Relaxed structures: AgCd

In AgCd, every Cd atom was replaced by Mg, Zn or Gd. Each began in the structure of AgCd, and the atoms and the lattice relaxed within its symmetry.

AgCd (Pm-3m), relaxed in LDA (VASP):
{"group": "Pm-3m", "cell": {"a": 3.27}, "sites": [["Ag", "1a", 0, 0, 0], ["Cd", "1b", 0.5, 0.5, 0.5]]}

AgCd (Pm-3m), relaxed in PBE+D3(BJ) (GPAW):
{"group": "Pm-3m", "cell": {"a": 3.318}, "sites": [["Ag", "1a", 0, 0, 0], ["Cd", "1b", 0.5, 0.5, 0.5]]}

AgMg (Pm-3m), relaxed in LDA (VASP):
{"group": "Pm-3m", "cell": {"a": 3.239}, "sites": [["Ag", "1a", 0, 0, 0], ["Mg", "1b", 0.5, 0.5, 0.5]]}

AgZn (Pm-3m), relaxed in LDA (VASP):
{"group": "Pm-3m", "cell": {"a": 3.08}, "sites": [["Ag", "1a", 0, 0, 0], ["Zn", "1b", 0.5, 0.5, 0.5]]}

AgZn (Pm-3m), relaxed in PBE+D3(BJ) (GPAW):
{"group": "Pm-3m", "cell": {"a": 3.124}, "sites": [["Ag", "1a", 0, 0, 0], ["Zn", "1b", 0.5, 0.5, 0.5]]}

AgZn (Pm-3m), relaxed in PBEsol (SIESTA):
{"group": "Pm-3m", "cell": {"a": 3.11}, "sites": [["Ag", "1a", 0, 0, 0], ["Zn", "1b", 0.5, 0.5, 0.5]]}

AgGd (Pm-3m), spin-polarized, relaxed in LDA (VASP):
{"group": "Pm-3m", "cell": {"a": 3.565}, "sites": [["Ag", "1a", 0, 0, 0], ["Gd", "1b", 0.5, 0.5, 0.5]]}

AgMg (Pm-3m), held on the lattice of AgCd, relaxed in LDA (VASP):
{"group": "Pm-3m", "cell": {"a": 3.27}, "sites": [["Ag", "1a", 0, 0, 0], ["Mg", "1b", 0.5, 0.5, 0.5]]}
